Relaxed structures: Sn2Si3Ge5

In Sn2Si3Ge5, one Sn atom in 6 (site 1 of 2) was replaced by Ga or Sb. All runs used one cell of 30 atoms, in which the atoms and the lattice relaxed.

Ga substituting for Sn (site 1 of 2) in Sn2Si3Ge5 (Cm), 1 in 6, relaxed in PBE (GPAW):
30
Lattice="-6.797 -6.1348 -0.014 -6.797 6.1348 -0.014 4.9252 0 -8.7905" pbc="T T T"
Ge -6.235 0 -8.584
Ge 0.718 -2.044 -8.539
Ge 0.718 2.044 -8.539
Sn -5.546 -2.012 -7.032
Sn 1.311 0 -7
Sn -5.546 2.012 -7.032
Ge -9.682 0 -6.525
Ge -2.97 -2.046 -6.4
Ge -2.97 2.046 -6.4
Si -2.47 -4.113 -5.179
Si -2.452 0 -5.158
Si -2.47 4.113 -5.179
Ge -6.871 -2.056 -4.718
Ge -0.05 0 -4.708
Ge -6.871 2.056 -4.718
Si -6.213 -4.094 -3.5
Si -6.215 0 -3.53
Si -6.213 4.094 -3.5
Ge -3.774 -4.094 -3.103
Ge -3.778 0 -3.093
Ge -3.774 4.094 -3.103
Si -3.099 -2.048 -1.896
Si -9.942 0 -1.885
Si -3.099 2.048 -1.896
Ge -7.54 0 -1.493
Ge -7.507 -4.209 -1.442
Ge -7.507 4.209 -1.442
Sn -6.823 -2.079 -0.041
Ga -0.031 0 -0.009
Sn -6.823 2.079 -0.041

Sb substituting for Sn (site 1 of 2) in Sn2Si3Ge5 (Cm), 1 in 6, relaxed in PBE (GPAW):
30
Lattice="-6.8436 -6.2413 -0.0082 -6.8436 6.2413 -0.0082 4.9667 0 -8.8525" pbc="T T T"
Ge 0.736 -2.085 -8.599
Ge -6.077 0 -8.583
Ge 0.736 2.085 -8.599
Sn -5.578 -2.099 -7.053
Sn 1.262 0 -7.081
Sn -5.578 2.099 -7.053
Ge -2.988 -2.07 -6.425
Ge -9.851 0 -6.404
Ge -2.988 2.07 -6.425
Si -2.463 -4.143 -5.194
Si -2.47 0 -5.187
Si -2.463 4.143 -5.194
Ge -6.907 -2.082 -4.724
Ge -0.056 0 -4.743
Ge -6.907 2.082 -4.724
Si -6.232 -4.172 -3.563
Si -6.232 4.172 -3.563
Si -6.258 0 -3.542
Ge -3.791 -4.161 -3.121
Ge -3.808 0 -3.121
Ge -3.791 4.161 -3.121
Si -3.155 -2.069 -1.918
Si -10.001 0 -1.933
Si -3.155 2.069 -1.918
Ge -7.581 -4.124 -1.522
Ge -7.596 0 -1.497
Ge -7.581 4.124 -1.522
Sn -6.868 -2.068 -0.015
Sb -0.027 0 -0.032
Sn -6.868 2.068 -0.015
